Relaxed structures: RbSiH2

Biaxial strain was applied to RbSiH2 in the (100) plane. Positive strain is tensile. Indices refer to the conventional cell of the ordered crystal (C2). The atoms and the rest of the lattice relaxed, so that the only stress is the imposed one.

RbSiH2 (C2), relaxed in r2SCAN+D3(BJ)-ATM (our DFT code):
{"group": "C2", "cell": {"a": 11.647, "b": 5.403, "c": 7.944, "beta": 131.26}, "sites": [["H", "4c", 0.0082, 0.7614, 0.7985], ["H", "4c", 0.185, 0.4973, 0.3385], ["Rb", "4c", 0.2425, 0.0033, 0.2409], ["Si", "4c", 0.01, 0.4912, 0.1596]]}

RbSiH2 (C2), relaxed in MS0 (VASP):
{"group": "C2", "cell": {"a": 11.771, "b": 5.527, "c": 7.997, "beta": 130.5}, "sites": [["H", "4c", 0.0125, 0.7579, 0.8076], ["H", "4c", 0.1782, 0.4991, 0.3335], ["Rb", "4c", 0.2397, 0.0029, 0.24], ["Si", "4c", 0.0075, 0.4935, 0.1566]]}

RbSiH2 (C2), -1% biaxial strain in the (100) plane, relaxed in r2SCAN (our DFT code):
{"group": "C2", "cell": {"a": 11.743, "b": 5.421, "c": 7.906, "beta": 130.44}, "sites": [["H", "4c", 0.0084, 0.7616, 0.7981], ["H", "4c", 0.1804, 0.4967, 0.3354], ["Rb", "4c", 0.24, 0.0032, 0.2386], ["Si", "4c", 0.0089, 0.4918, 0.1594]]}

RbSiH2 (C2), -1% biaxial strain in the (100) plane, relaxed in PBEsol (our DFT code):
{"group": "C2", "cell": {"a": 11.668, "b": 5.273, "c": 7.846, "beta": 130.74}, "sites": [["H", "4c", 0.0065, 0.7712, 0.7972], ["H", "4c", 0.1825, 0.4923, 0.3401], ["Rb", "4c", 0.2414, 0.0006, 0.2388], ["Si", "4c", 0.0074, 0.4892, 0.1595]]}

RbSiH2 (C2), -1% biaxial strain in the (100) plane, relaxed in MS0 (VASP):
{"group": "C2", "cell": {"a": 11.779, "b": 5.474, "c": 7.916, "beta": 129.96}, "sites": [["H", "4c", 0.0115, 0.7601, 0.8044], ["H", "4c", 0.1767, 0.4973, 0.3333], ["Rb", "4c", 0.2392, 0.0027, 0.2386], ["Si", "4c", 0.0074, 0.4932, 0.1579]]}

RbSiH2 (C2), +1% biaxial strain in the (100) plane, relaxed in r2SCAN (our DFT code):
{"group": "C2", "cell": {"a": 11.711, "b": 5.53, "c": 8.067, "beta": 131.41}, "sites": [["H", "4c", 0.0112, 0.7567, 0.8051], ["H", "4c", 0.183, 0.5002, 0.3355], ["Rb", "4c", 0.2406, 0.0039, 0.2417], ["Si", "4c", 0.0085, 0.4925, 0.1563]]}

RbSiH2 (C2), +1% biaxial strain in the (100) plane, relaxed in PBEsol (our DFT code):
{"group": "C2", "cell": {"a": 11.648, "b": 5.379, "c": 8.005, "beta": 131.76}, "sites": [["H", "4c", 0.0085, 0.7661, 0.803], ["H", "4c", 0.1857, 0.4957, 0.3406], ["Rb", "4c", 0.2421, 0.0015, 0.2417], ["Si", "4c", 0.0075, 0.49, 0.1568]]}

RbSiH2 (C2), +1% biaxial strain in the (100) plane, relaxed in MS0 (VASP):
{"group": "C2", "cell": {"a": 11.761, "b": 5.584, "c": 8.076, "beta": 131.04}, "sites": [["H", "4c", 0.0129, 0.7555, 0.81], ["H", "4c", 0.1803, 0.5007, 0.3338], ["Rb", "4c", 0.2402, 0.0032, 0.2412], ["Si", "4c", 0.0079, 0.4939, 0.1556]]}

RbSiH2 (C2), +2% biaxial strain in the (100) plane, relaxed in r2SCAN (our DFT code) (doubtful: two programs disagree under PBEsol):
{"group": "C2", "cell": {"a": 11.719, "b": 5.585, "c": 8.146, "beta": 131.98}, "sites": [["H", "4c", 0.0116, 0.7547, 0.8074], ["H", "4c", 0.1848, 0.5014, 0.3363], ["Rb", "4c", 0.241, 0.0042, 0.2426], ["Si", "4c", 0.0088, 0.493, 0.1552]]}

RbSiH2 (C2), +2% biaxial strain in the (100) plane, relaxed in PBEsol (our DFT code) (doubtful: two programs disagree under PBEsol):
{"group": "C2", "cell": {"a": 11.654, "b": 5.432, "c": 8.083, "beta": 132.31}, "sites": [["H", "4c", 0.0097, 0.7639, 0.8063], ["H", "4c", 0.1868, 0.497, 0.3413], ["Rb", "4c", 0.2422, 0.0019, 0.2427], ["Si", "4c", 0.0072, 0.4905, 0.1552]]}

RbSiH2 (C2), +2% biaxial strain in the (100) plane, relaxed in r2SCAN+D3(BJ)-ATM (our DFT code):
{"group": "C2", "cell": {"a": 11.617, "b": 5.511, "c": 8.102, "beta": 132.26}, "sites": [["H", "4c", 0.0108, 0.7566, 0.805], ["H", "4c", 0.188, 0.5006, 0.339], ["Rb", "4c", 0.2431, 0.0041, 0.244], ["Si", "4c", 0.0097, 0.492, 0.1567]]}

RbSiH2 (C2), +2% biaxial strain in the (100) plane, relaxed in MS0 (VASP):
{"group": "C2", "cell": {"a": 11.755, "b": 5.64, "c": 8.156, "beta": 131.56}, "sites": [["H", "4c", 0.0139, 0.7532, 0.8129], ["H", "4c", 0.1821, 0.5026, 0.334], ["Rb", "4c", 0.2405, 0.0033, 0.2423], ["Si", "4c", 0.0082, 0.4942, 0.1546]]}

RbSiH2 (C2), +2% biaxial strain in the (100) plane, other dimensions held, relaxed in r2SCAN (our DFT code):
{"group": "C2", "cell": {"a": 11.828, "b": 5.585, "c": 8.146, "beta": 131.49}, "sites": [["H", "4c", 0.0118, 0.7556, 0.8082], ["H", "4c", 0.1807, 0.5005, 0.3337], ["Rb", "4c", 0.2396, 0.0037, 0.2412], ["Si", "4c", 0.0076, 0.4935, 0.1544]]}

RbSiH2 (C2), +2% biaxial strain in the (100) plane, other dimensions held, relaxed in PBEsol (our DFT code):
{"group": "C2", "cell": {"a": 11.758, "b": 5.432, "c": 8.084, "beta": 131.82}, "sites": [["H", "4c", 0.0099, 0.7648, 0.807], ["H", "4c", 0.1828, 0.4961, 0.3386], ["Rb", "4c", 0.241, 0.0015, 0.2414], ["Si", "4c", 0.0061, 0.4909, 0.1543]]}

RbSiH2 (C2), +2% biaxial strain in the (100) plane, other dimensions held, relaxed in MS0 (VASP):
{"group": "C2", "cell": {"a": 11.866, "b": 5.64, "c": 8.156, "beta": 131.07}, "sites": [["H", "4c", 0.0138, 0.7544, 0.8135], ["H", "4c", 0.1778, 0.5012, 0.3318], ["Rb", "4c", 0.2393, 0.0029, 0.2409], ["Si", "4c", 0.0069, 0.4948, 0.1535]]}
